LaPtGe2Sn (I4mm)

This crystal was derived from LaPtGe2Si (I4mm) by replacing Si by Sn.

Method
r2SCAN: meta-GGA DFT (our DFT code), gave the structure
HSE06: hybrid DFT (our DFT code), relaxed for itself
PBEsol: plane-wave DFT (our DFT code), relaxed for itself
SevenNet-l3i5: machine-learned potential, relaxed for itself

Computing times, on virtual CPUs of a shared AMD EPYC server
Method | k-points | One run
r2SCAN (our DFT code) | 9×9×9 | 70 s on 1 CPU
r2SCAN (GPAW) | 9×9×9 | not given
PBEsol (our DFT code) | 9×9×9 | 41 s on 1 CPU
r2SCAN+SOC (our DFT code) | 9×9×9 | 2.1 min on 1 CPU
OFR2 (VASP) | 9×9×9 | not given
HSE06 (our DFT code) | 7×7×7 | 57 s on 4 CPUs
SevenNet-l3i5 | n/a | under 1 s on 1 CPU
One run is the wall time to compute the 5-atom cell from scratch, at fixed geometry with those k-points, plus any analysis of its bands, orbitals and charges, which differs between methods.

HSE06 tends to make a metal's bands too wide and its moments too large, so a GGA is often nearer to measurement. The density of states is a broadened average over interpolated bands, and can be 20% or more from the value at the Fermi level itself.

Structure
{"space_group": "I4mm (No. 107)", "abc_angstrom": [4.679, 4.679, 10.127], "angles": [90, 90, 90], "sites": [["Sn", "2a", 0, 0, 0.4057], ["Ge", "4b", 0, 0.5, 0.2537], ["La", "2a", 0, 0, 0.9976], ["Pt", "2a", 0, 0, 0.6643]]}

Properties
Property | r2SCAN | HSE06 | PBEsol | SevenNet-l3i5
Formation energy (eV/atom) | −0.732 | −0.780 | −0.735 | −0.695
Volume per atom (Å³) | 22.17 | 22.03 | 21.67 | 22.57
Bulk modulus (GPa) | n/a | 97 | 98 | 87
Density of states at E_F (states/eV per atom) | 0.27 | 0.23 | 0.28 | n/a
Shear modulus (GPa) | n/a | 33 | 28 | 5
Debye temperature from elasticity (K) | n/a | 227 | 209 | 91
Highest phonon at Γ (cm⁻¹) | 218 | 223 | 230 | 233

It has no band gap in r2SCAN. It has none in HSE06 either.

Stability
At 0 K, r2SCAN finds no imaginary vibration at the zone centre, though SevenNet-l3i5 finds a vibration that is very soft or unstable.